Relaxed structures: NbW2CN2

A uniaxial stress strained NbW2CN2 along [100]. Positive strain is tensile. Indices refer to the conventional cell of the ordered crystal (Amm2). The atoms and the rest of the lattice relaxed, so that the only stress is the imposed one.

NbW2CN2 (Amm2), -1% uniaxial strain along [100], relaxed in r2SCAN (VASP):
{"group": "Amm2", "cell": {"a": 2.818, "b": 2.923, "c": 15.194}, "sites": [["C", "2a", 0, 0, 0.2225], ["N", "2a", 0, 0, 0.5575], ["N", "2a", 0, 0, 0.8869], ["Nb", "2b", 0.5, 0, 0.0003], ["W", "2b", 0.5, 0, 0.3316], ["W", "2b", 0.5, 0, 0.6679]]}

NbW2CN2 (Amm2), -1% uniaxial strain along [100], relaxed in PBEsol (VASP):
{"group": "Amm2", "cell": {"a": 2.803, "b": 2.908, "c": 15.113}, "sites": [["C", "2a", 0, 0, 0.2225], ["N", "2a", 0, 0, 0.5574], ["N", "2a", 0, 0, 0.887], ["Nb", "2b", 0.5, 0, 0.0004], ["W", "2b", 0.5, 0, 0.3319], ["W", "2b", 0.5, 0, 0.6676]]}

NbW2CN2 (Amm2), -2% uniaxial strain along [100], relaxed in r2SCAN (VASP):
{"group": "Amm2", "cell": {"a": 2.789, "b": 2.93, "c": 15.23}, "sites": [["C", "2a", 0, 0, 0.2225], ["N", "2a", 0, 0, 0.5576], ["N", "2a", 0, 0, 0.8868], ["Nb", "2b", 0.5, 0, 0.0004], ["W", "2b", 0.5, 0, 0.3316], ["W", "2b", 0.5, 0, 0.6678]]}

NbW2CN2 (Amm2), -2% uniaxial strain along [100], relaxed in PBEsol (VASP):
{"group": "Amm2", "cell": {"a": 2.775, "b": 2.915, "c": 15.148}, "sites": [["C", "2a", 0, 0, 0.2225], ["N", "2a", 0, 0, 0.5574], ["N", "2a", 0, 0, 0.8869], ["Nb", "2b", 0.5, 0, 0.0004], ["W", "2b", 0.5, 0, 0.3319], ["W", "2b", 0.5, 0, 0.6675]]}

NbW2CN2 (Amm2), -3% uniaxial strain along [100], relaxed in r2SCAN (VASP):
{"group": "Amm2", "cell": {"a": 2.761, "b": 2.938, "c": 15.269}, "sites": [["C", "2a", 0, 0, 0.2225], ["N", "2a", 0, 0, 0.5577], ["N", "2a", 0, 0, 0.8868], ["Nb", "2b", 0.5, 0, 0.0004], ["W", "2b", 0.5, 0, 0.3316], ["W", "2b", 0.5, 0, 0.6677]]}

NbW2CN2 (Amm2), -3% uniaxial strain along [100], relaxed in PBEsol (VASP):
{"group": "Amm2", "cell": {"a": 2.747, "b": 2.922, "c": 15.188}, "sites": [["C", "2a", 0, 0, 0.2225], ["N", "2a", 0, 0, 0.5575], ["N", "2a", 0, 0, 0.8869], ["Nb", "2b", 0.5, 0, 0.0004], ["W", "2b", 0.5, 0, 0.3319], ["W", "2b", 0.5, 0, 0.6674]]}

NbW2CN2 (Amm2), -3% uniaxial strain along [100], other dimensions held, relaxed in r2SCAN (VASP):
{"group": "Amm2", "cell": {"a": 2.761, "b": 2.917, "c": 15.163}, "sites": [["C", "2a", 0, 0, 0.2225], ["N", "2a", 0, 0, 0.5576], ["N", "2a", 0, 0, 0.8869], ["Nb", "2b", 0.5, 0, 0.0004], ["W", "2b", 0.5, 0, 0.3317], ["W", "2b", 0.5, 0, 0.6677]]}

NbW2CN2 (Amm2), -3% uniaxial strain along [100], other dimensions held, relaxed in PBEsol (VASP):
{"group": "Amm2", "cell": {"a": 2.747, "b": 2.901, "c": 15.08}, "sites": [["C", "2a", 0, 0, 0.2225], ["N", "2a", 0, 0, 0.5574], ["N", "2a", 0, 0, 0.887], ["Nb", "2b", 0.5, 0, 0.0004], ["W", "2b", 0.5, 0, 0.332], ["W", "2b", 0.5, 0, 0.6674]]}
